Relaxed structures: W2Mo3S3Se7

In W2Mo3S3Se7, one S atom in 6 (site 3 of 3) was replaced by P, Cl or As. All runs used one cell of 30 atoms, in which the atoms and the lattice relaxed.

P substituting for S (site 3 of 3) in W2Mo3S3Se7 (Cm), 1 in 6, relaxed in r2SCAN+D3(BJ):
30
Lattice="0.0028 -6.5641 -0.0006 6.3708 -1.6437 0.0065 1.8398 1.6414 14.033" pbc="T T T"
Se 1.753 -4.924 0.677
Se 1.752 -1.639 0.678
Se 4.862 -6.564 1.15
Se 4.859 -3.288 1.151
Mo 0.255 -3.281 1.873
Mo 0.249 -0.001 1.875
Se 2.145 -6.564 3.548
Se 2.144 -3.281 3.55
Se 5.244 -4.926 3.987
Se 5.241 -1.644 3.989
Mo 0.632 -4.923 4.716
Mo 0.63 -1.641 4.719
S 2.37 -4.922 6.378
S 2.367 -1.64 6.381
Se 5.586 -6.567 6.818
Se 5.585 -3.286 6.821
W 1.013 -3.284 7.506
W 1.012 0.002 7.506
Se 2.944 -3.278 9.145
Se 2.943 -0.002 9.144
S 6.141 -4.934 9.545
S 6.14 -1.635 9.546
Mo 1.375 -4.923 10.263
Mo 1.367 -1.639 10.264
S 3.067 -4.923 11.964
P 3.083 -1.64 11.959
Se 6.269 -3.282 12.325
Se 6.259 -0.006 12.313
W 8.065 -4.927 13.051
W 8.063 -1.641 13.052

P substituting for S (site 3 of 3) in W2Mo3S3Se7 (Cm), 1 in 6, relaxed in rVV10 (doubtful: it relaxed to a cell whose proportions differ from the given one's by over 8%):
30
Lattice="0.0032 -6.6717 -0.0006 6.4311 -1.6711 0.006 1.8559 1.6684 14.2614" pbc="T T T"
Se 1.784 -5.005 0.688
Se 1.783 -1.666 0.689
Se 4.894 -6.673 1.165
Se 4.891 -3.343 1.167
Mo 0.258 -3.335 1.905
Mo 0.251 -0.001 1.906
Se 2.18 -6.672 3.608
Se 2.18 -3.334 3.611
Se 5.279 -5.008 4.052
Se 5.276 -1.672 4.055
Mo 0.638 -5.004 4.796
Mo 0.636 -1.668 4.798
S 2.399 -5.003 6.485
S 2.396 -1.667 6.488
Se 5.621 -6.675 6.929
Se 5.62 -3.34 6.933
W 1.025 -3.338 7.63
W 1.023 0.002 7.63
Se 2.993 -3.331 9.295
Se 2.992 -0.002 9.295
S 6.196 -5.016 9.698
S 6.195 -1.662 9.698
Mo 1.39 -5.004 10.428
Mo 1.381 -1.666 10.43
S 3.1 -5.003 12.159
P 3.117 -1.666 12.155
Se 6.307 -3.337 12.519
Se 6.298 -0.007 12.508
W 8.14 -5.007 13.258
W 8.137 -1.67 13.259

Cl substituting for S (site 3 of 3) in W2Mo3S3Se7 (Cm), 1 in 6, spin-polarized, relaxed in r2SCAN+D3(BJ):
30
Lattice="-0.0006 -6.535 -0.0019 6.502 -1.6332 0.0136 1.8962 1.6379 13.9973" pbc="T T T"
Se 1.784 -4.903 0.694
Se 1.788 -1.627 0.698
Se 4.977 -6.538 1.151
Se 4.974 -3.259 1.155
Mo 0.254 -3.264 1.848
Mo 0.259 0.001 1.867
Se 2.154 -6.535 3.54
Se 2.148 -3.267 3.532
Se 5.358 -4.9 3.973
Se 5.354 -1.634 3.981
Mo 7.125 -6.535 4.71
Mo 7.126 -3.265 4.71
S 2.379 -4.902 6.341
S 2.375 -1.633 6.347
Se 5.707 -6.534 6.809
Se 5.712 -3.268 6.813
W 1.023 -3.273 7.483
W 1.02 0.006 7.481
Se 2.984 -3.276 9.083
Se 2.971 0.003 9.089
S 6.28 -4.912 9.533
S 6.289 -1.623 9.542
Mo 1.383 -1.648 10.174
Mo 1.419 -4.892 10.254
S 3.146 -4.893 11.921
Cl 3.264 -1.625 11.954
Se 6.515 -3.257 12.305
Se 6.463 0.009 12.342
W 8.267 -4.926 13.061
W 8.269 -1.586 13.071

Cl substituting for S (site 3 of 3) in W2Mo3S3Se7 (Cm), 1 in 6, spin-polarized, relaxed in rVV10 (doubtful: it relaxed to a cell whose proportions differ from the given one's by over 8%):
30
Lattice="-0.0011 -6.631 -0.001 6.5488 -1.6567 0.0198 1.9223 1.6602 14.2091" pbc="T T T"
Se 1.817 -4.975 0.696
Se 1.822 -1.655 0.701
Se 4.983 -6.634 1.179
Se 4.983 -3.309 1.181
Mo 0.255 -3.313 1.874
Mo 0.26 0 1.886
Se 2.193 -6.631 3.589
Se 2.187 -3.315 3.583
Se 5.381 -4.972 4.044
Se 5.379 -1.657 4.047
Mo 7.183 -6.63 4.791
Mo 7.184 -3.313 4.791
S 2.416 -4.973 6.44
S 2.415 -1.657 6.442
Se 5.737 -6.629 6.925
Se 5.739 -3.315 6.927
W 1.043 -3.318 7.6
W 1.042 0.004 7.6
Se 3.042 -3.326 9.224
Se 3.038 0.01 9.227
S 6.334 -4.975 9.689
S 6.335 -1.654 9.692
Mo 1.421 -1.661 10.337
Mo 1.435 -4.97 10.409
S 3.186 -4.97 12.106
Cl 3.302 -1.655 12.112
Se 6.544 -3.309 12.501
Se 6.484 0.004 12.533
W 8.326 -5.008 13.269
W 8.332 -1.612 13.276

As substituting for S (site 3 of 3) in W2Mo3S3Se7 (Cm), 1 in 6, relaxed in r2SCAN+D3(BJ):
30
Lattice="0.0021 -6.5737 -0.0005 6.3754 -1.6454 0.0171 1.8643 1.6438 14.0513" pbc="T T T"
Se 1.753 -4.935 0.689
Se 1.75 -1.638 0.688
Se 4.867 -6.574 1.165
Se 4.863 -3.291 1.167
Mo 0.255 -3.286 1.879
Mo 6.622 -1.646 1.901
Se 2.139 -6.574 3.558
Se 2.138 -3.286 3.559
Se 5.245 -4.933 4.002
Se 5.241 -1.646 4.008
Mo 7.002 -6.576 4.741
Mo 7.001 -3.289 4.744
S 2.364 -4.929 6.384
S 2.361 -1.643 6.388
Se 5.586 -6.576 6.837
Se 5.587 -3.29 6.842
W 1.01 -3.29 7.514
W 1.009 0.004 7.513
Se 2.947 -3.287 9.142
Se 2.947 0.003 9.142
S 6.155 -4.941 9.571
S 6.156 -1.635 9.571
Mo 1.387 -4.931 10.277
Mo 1.38 -1.642 10.256
As 3.26 -1.641 11.947
S 3.092 -4.93 11.972
Se 6.29 -0.002 12.349
Se 6.34 -3.289 12.356
W 8.101 -4.953 13.091
W 8.095 -1.623 13.09

As substituting for S (site 3 of 3) in W2Mo3S3Se7 (Cm), 1 in 6, relaxed in rVV10 (doubtful: it relaxed to a cell whose proportions differ from the given one's by over 8%):
30
Lattice="0.0018 -6.6819 -0.0004 6.4401 -1.6722 0.0181 1.8849 1.6709 14.2801" pbc="T T T"
Se 1.784 -5.017 0.701
Se 1.781 -1.665 0.699
Se 4.903 -6.682 1.183
Se 4.898 -3.345 1.185
Mo 0.258 -3.34 1.911
Mo 6.689 -1.673 1.934
Se 2.175 -6.683 3.619
Se 2.174 -3.34 3.62
Se 5.284 -5.013 4.07
Se 5.28 -1.673 4.076
Mo 7.072 -6.684 4.822
Mo 7.071 -3.343 4.825
S 2.394 -5.01 6.491
S 2.39 -1.67 6.495
Se 5.626 -6.684 6.951
Se 5.627 -3.343 6.956
W 1.021 -3.345 7.638
W 1.021 0.004 7.636
Se 2.998 -3.342 9.292
Se 2.997 0.003 9.291
S 6.215 -5.022 9.726
S 6.217 -1.662 9.725
Mo 1.404 -5.012 10.443
Mo 1.396 -1.669 10.42
As 3.314 -1.668 12.14
S 3.13 -5.012 12.166
Se 6.338 -0.001 12.547
Se 6.391 -3.344 12.553
W 8.185 -5.034 13.302
W 8.177 -1.649 13.3
